Relaxed structures: Al3PAsSb

In Al3PAsSb, one As atom in 8 (site 1 of 2) was replaced by Si, S or Se. All runs used one cell of 48 atoms, in which the atoms and the lattice relaxed.

Al3PAsSb (P3m1), relaxed in HSE06:
{"group": "P3m1", "cell": {"a": 4.078, "c": 20.064}, "sites": [["Al", "1a", 0, 0, 0.1732], ["Al", "1a", 0, 0, 0.6731], ["Al", "1b", "1/3", "2/3", 0.3261], ["Al", "1b", "1/3", "2/3", 0.8266], ["Al", "1c", "2/3", "1/3", 0.5107], ["Al", "1c", "2/3", "1/3", 0.9886], ["As", "1a", 0, 0, 0.5502], ["As", "1c", "2/3", "1/3", 0.8661], ["P", "1b", "1/3", "2/3", 0.2079], ["P", "1b", "1/3", "2/3", 0.7081], ["Sb", "1a", 0, 0, 0.0408], ["Sb", "1c", "2/3", "1/3", 0.3785]]}

Si substituting for As (site 1 of 2) in Al3PAsSb (P3m1), 1 in 8, relaxed in r2SCAN:
{"group": "P3m1", "cell": {"a": 8.135, "c": 20.189}, "sites": [["Al", "1a", 0, 0, 0.3299], ["Al", "1a", 0, 0, 0.8263], ["Al", "1b", "1/3", "2/3", 0.0135], ["Al", "1b", "1/3", "2/3", 0.4858], ["Al", "1c", "2/3", "1/3", 0.1754], ["Al", "1c", "2/3", "1/3", 0.6758], ["Al", "3d", 0.0003, 0.5002, 0.8265], ["Al", "3d", 0.0016, 0.5008, 0.3277], ["Al", "3d", 0.1661, 0.3322, 0.6738], ["Al", "3d", 0.1672, 0.3344, 0.175], ["Al", "3d", 0.326, 0.163, 0.4854], ["Al", "3d", 0.3334, 0.1667, 0.0141], ["As", "1b", "1/3", "2/3", 0.1338], ["As", "3d", 0.3333, 0.1667, 0.1348], ["As", "3d", 0.5009, 0.0019, 0.4498], ["P", "1c", "2/3", "1/3", 0.2924], ["P", "1c", "2/3", "1/3", 0.7932], ["P", "3d", 0.1667, 0.3334, 0.7919], ["P", "3d", 0.1669, 0.3339, 0.2915], ["Sb", "1a", 0, 0, 0.9588], ["Sb", "1b", "1/3", "2/3", 0.6195], ["Sb", "3d", 0.3357, 0.1679, 0.6195], ["Sb", "3d", 0.5001, 0.0001, 0.9587], ["Si", "1a", 0, 0, 0.4496]]}

Si substituting for As (site 1 of 2) in Al3PAsSb (P3m1), 1 in 8, relaxed in PBEsol:
{"group": "P3m1", "cell": {"a": 8.116, "c": 20.145}, "sites": [["Al", "1a", 0, 0, 0.3298], ["Al", "1a", 0, 0, 0.826], ["Al", "1b", "1/3", "2/3", 0.0135], ["Al", "1b", "1/3", "2/3", 0.4859], ["Al", "1c", "2/3", "1/3", 0.1756], ["Al", "1c", "2/3", "1/3", 0.6761], ["Al", "3d", 0.0005, 0.5002, 0.8262], ["Al", "3d", 0.0016, 0.5008, 0.3277], ["Al", "3d", 0.1659, 0.3319, 0.6738], ["Al", "3d", 0.1673, 0.3345, 0.1751], ["Al", "3d", 0.3258, 0.1629, 0.4854], ["Al", "3d", 0.3334, 0.1667, 0.0141], ["As", "1b", "1/3", "2/3", 0.134], ["As", "3d", 0.3333, 0.1667, 0.135], ["As", "3d", 0.5011, 0.0022, 0.4499], ["P", "1c", "2/3", "1/3", 0.2928], ["P", "1c", "2/3", "1/3", 0.7935], ["P", "3d", 0.1667, 0.3334, 0.7919], ["P", "3d", 0.1668, 0.3337, 0.2918], ["Sb", "1a", 0, 0, 0.9584], ["Sb", "1b", "1/3", "2/3", 0.6193], ["Sb", "3d", 0.3362, 0.1681, 0.6192], ["Sb", "3d", 0.5001, 0.0002, 0.9584], ["Si", "1a", 0, 0, 0.4495]]}

Si substituting for As (site 1 of 2) in Al3PAsSb (P3m1), 1 in 8, relaxed in HSE06:
{"group": "P3m1", "cell": {"a": 8.128, "c": 20.187}, "sites": [["Al", "1a", 0, 0, 0.3294], ["Al", "1a", 0, 0, 0.8274], ["Al", "1b", "1/3", "2/3", 0.0128], ["Al", "1b", "1/3", "2/3", 0.4856], ["Al", "1c", "2/3", "1/3", 0.1749], ["Al", "1c", "2/3", "1/3", 0.6769], ["Al", "3d", 0.0004, 0.5002, 0.8276], ["Al", "3d", 0.0016, 0.5008, 0.3271], ["Al", "3d", 0.1661, 0.3322, 0.6748], ["Al", "3d", 0.1672, 0.3344, 0.1745], ["Al", "3d", 0.326, 0.163, 0.4853], ["Al", "3d", 0.3334, 0.1667, 0.0133], ["As", "1b", "1/3", "2/3", 0.1334], ["As", "3d", 0.3333, 0.1667, 0.1344], ["As", "3d", 0.501, 0.002, 0.4496], ["P", "1c", "2/3", "1/3", 0.2922], ["P", "1c", "2/3", "1/3", 0.7938], ["P", "3d", 0.1667, 0.3334, 0.7924], ["P", "3d", 0.1669, 0.3338, 0.2912], ["Sb", "1a", 0, 0, 0.9592], ["Sb", "1b", "1/3", "2/3", 0.6195], ["Sb", "3d", 0.3359, 0.1679, 0.6194], ["Sb", "3d", 0.5, 0.0001, 0.9591], ["Si", "1a", 0, 0, 0.4492]]}

S substituting for As (site 1 of 2) in Al3PAsSb (P3m1), 1 in 8, relaxed in r2SCAN:
{"group": "P3m1", "cell": {"a": 8.161, "c": 19.951}, "sites": [["Al", "1a", 0, 0, 0.3269], ["Al", "1a", 0, 0, 0.8268], ["Al", "1b", "1/3", "2/3", 0.013], ["Al", "1b", "1/3", "2/3", 0.4889], ["Al", "1c", "2/3", "1/3", 0.1734], ["Al", "1c", "2/3", "1/3", 0.6709], ["Al", "3d", 0.1657, 0.3314, 0.1746], ["Al", "3d", 0.167, 0.3339, 0.6739], ["Al", "3d", 0.3333, 0.1666, 0.0121], ["Al", "3d", 0.3364, 0.1682, 0.4878], ["Al", "3d", 0.5001, 0.0003, 0.8267], ["Al", "3d", 0.5007, 0.0014, 0.3257], ["As", "1b", "1/3", "2/3", 0.1366], ["As", "3d", 0.0021, 0.501, 0.4488], ["As", "3d", 0.3332, 0.1666, 0.1349], ["P", "1c", "2/3", "1/3", 0.2923], ["P", "1c", "2/3", "1/3", 0.7903], ["P", "3d", 0.1657, 0.3314, 0.2942], ["P", "3d", 0.1666, 0.3331, 0.7922], ["S", "1a", 0, 0, 0.4492], ["Sb", "1a", 0, 0, 0.9595], ["Sb", "1b", "1/3", "2/3", 0.6211], ["Sb", "3d", 0.0003, 0.5001, 0.9597], ["Sb", "3d", 0.3299, 0.1649, 0.6198]]}

S substituting for As (site 1 of 2) in Al3PAsSb (P3m1), 1 in 8, relaxed in PBEsol:
{"group": "P3m1", "cell": {"a": 8.146, "c": 19.899}, "sites": [["Al", "1a", 0, 0, 0.3269], ["Al", "1a", 0, 0, 0.8265], ["Al", "1b", "1/3", "2/3", 0.0131], ["Al", "1b", "1/3", "2/3", 0.489], ["Al", "1c", "2/3", "1/3", 0.1734], ["Al", "1c", "2/3", "1/3", 0.6707], ["Al", "3d", 0.1656, 0.3312, 0.1747], ["Al", "3d", 0.1671, 0.3341, 0.6743], ["Al", "3d", 0.3333, 0.1666, 0.012], ["Al", "3d", 0.3355, 0.1678, 0.4877], ["Al", "3d", 0.5003, 0.0005, 0.8264], ["Al", "3d", 0.5007, 0.0013, 0.3252], ["As", "1b", "1/3", "2/3", 0.1371], ["As", "3d", 0.0023, 0.5011, 0.4486], ["As", "3d", 0.3332, 0.1666, 0.1351], ["P", "1c", "2/3", "1/3", 0.2924], ["P", "1c", "2/3", "1/3", 0.7902], ["P", "3d", 0.1657, 0.3315, 0.2945], ["P", "3d", 0.1666, 0.3332, 0.7927], ["S", "1a", 0, 0, 0.4492], ["Sb", "1a", 0, 0, 0.9592], ["Sb", "1b", "1/3", "2/3", 0.6211], ["Sb", "3d", 0.0003, 0.5002, 0.9594], ["Sb", "3d", 0.3293, 0.1646, 0.6198]]}

Se substituting for As (site 1 of 2) in Al3PAsSb (P3m1), 1 in 8, relaxed in r2SCAN:
{"group": "P3m1", "cell": {"a": 8.178, "c": 19.994}, "sites": [["Al", "1a", 0, 0, 0.3224], ["Al", "1a", 0, 0, 0.8269], ["Al", "1b", "1/3", "2/3", 0.0123], ["Al", "1b", "1/3", "2/3", 0.4893], ["Al", "1c", "2/3", "1/3", 0.173], ["Al", "1c", "2/3", "1/3", 0.6734], ["Al", "3d", 0.1663, 0.3325, 0.1735], ["Al", "3d", 0.1672, 0.3344, 0.6742], ["Al", "3d", 0.3332, 0.1666, 0.0118], ["Al", "3d", 0.346, 0.173, 0.4897], ["Al", "3d", 0.5, 0.0001, 0.8271], ["Al", "3d", 0.5008, 0.0016, 0.3252], ["As", "1b", "1/3", "2/3", 0.1355], ["As", "3d", 0.0025, 0.5012, 0.4485], ["As", "3d", 0.3333, 0.1666, 0.1346], ["P", "1c", "2/3", "1/3", 0.2919], ["P", "1c", "2/3", "1/3", 0.7919], ["P", "3d", 0.1665, 0.333, 0.2929], ["P", "3d", 0.1666, 0.3333, 0.7924], ["Sb", "1a", 0, 0, 0.9595], ["Sb", "1b", "1/3", "2/3", 0.6212], ["Sb", "3d", 0.0002, 0.5001, 0.9598], ["Sb", "3d", 0.3318, 0.1659, 0.6213], ["Se", "1a", 0, 0, 0.4497]]}

Se substituting for As (site 1 of 2) in Al3PAsSb (P3m1), 1 in 8, relaxed in PBEsol:
{"group": "P3m1", "cell": {"a": 8.165, "c": 19.943}, "sites": [["Al", "1a", 0, 0, 0.3222], ["Al", "1a", 0, 0, 0.8267], ["Al", "1b", "1/3", "2/3", 0.0123], ["Al", "1b", "1/3", "2/3", 0.4894], ["Al", "1c", "2/3", "1/3", 0.173], ["Al", "1c", "2/3", "1/3", 0.6734], ["Al", "3d", 0.1662, 0.3325, 0.1737], ["Al", "3d", 0.1673, 0.3346, 0.6746], ["Al", "3d", 0.3332, 0.1666, 0.0118], ["Al", "3d", 0.3458, 0.1729, 0.4897], ["Al", "3d", 0.5001, 0.0002, 0.8267], ["Al", "3d", 0.5008, 0.0016, 0.3246], ["As", "1b", "1/3", "2/3", 0.1357], ["As", "3d", 0.0029, 0.5014, 0.4482], ["As", "3d", 0.3332, 0.1666, 0.1348], ["P", "1c", "2/3", "1/3", 0.292], ["P", "1c", "2/3", "1/3", 0.7921], ["P", "3d", 0.1666, 0.3331, 0.2931], ["P", "3d", 0.1666, 0.3333, 0.7929], ["Sb", "1a", 0, 0, 0.9592], ["Sb", "1b", "1/3", "2/3", 0.6213], ["Sb", "3d", 0.0002, 0.5001, 0.9595], ["Sb", "3d", 0.3314, 0.1657, 0.6214], ["Se", "1a", 0, 0, 0.4497]]}
